Monoclinic HfTiVMoO8 from first principles

This crystal was modelled from HfTiV2O8 (P2; itself made from TiO2 by substitution) by replacing 50% of the V by Mo in an ordered pattern.

How was it computed?
The geometry is from PBE (VASP, 520 eV cutoff) under symmetry constraints. Single-point runs followed with PBE+U (GPAW; U = 3.25 eV on V 3d). Values from the machine-learned potential MACE-MPA-0 follow a separate relaxation.

Computing times, on virtual CPUs of a shared server
Method | k-points | One run
PBE (VASP) | 7×6×7 | not given
PBE+U (GPAW) | 7×6×7 | 15 min on 8 CPUs
r2SCAN (VASP) | 7×6×7 | not given
MACE-MPA-0 | n/a | under 1 s on 1 CPU
One run is the wall time to compute the 12-atom cell from scratch, at fixed geometry with those k-points, plus any analysis of its bands, orbitals and charges, which differs between methods.

A machine-learned potential finds that this structure, once disturbed, distorts and gains at least 5 meV per atom. The density of states is a broadened average over interpolated bands, and can be 20% or more from the value at the Fermi level itself. PBE often misses the gap of magnetic compounds like this one. The spins were started parallel, and another order may lie lower.

Where are the atoms?
The crystal is monoclinic (P2). Its primitive cell in fractional coordinates:
a, b, c = 5.505, 5.511, 5.644 Å; α, β, γ = 90°, 119.02°, 90°
O 0.2129 0.2547 0.9288
O 0.205 0.9869 0.4042
O 0.7871 0.2547 0.0712
O 0.795 0.9869 0.5958
O 0.706 0.7551 0.9125
O 0.6959 0.5035 0.4041
O 0.294 0.7551 0.0875
O 0.3041 0.5035 0.5959
Ti 0.5 0.506 0
Mo 0 0.9967 0
V 0.5 0.7428 0.5
Hf 0 0.254 0.5

What does the calculation predict?
Method | Formation energy (eV/atom) | Spin moment per atom (μB) | Volume per atom (Å³) | Density of states within 0.4 eV of E_F (states/eV per atom)
PBE | −2.644 | 0.23 | 12.48 | 0.45
PBE+U | n/a | 0.22 | n/a | 0.26
MACE-MPA-0 | n/a | n/a | 13.00 | n/a

It has no band gap in PBE, and the states at the Fermi level are mainly V d and Mo d.

What is known of its stability?
At 0 K, MACE-MPA-0 finds it unstable, with imaginary vibration at the zone centre (down to 73i cm⁻¹).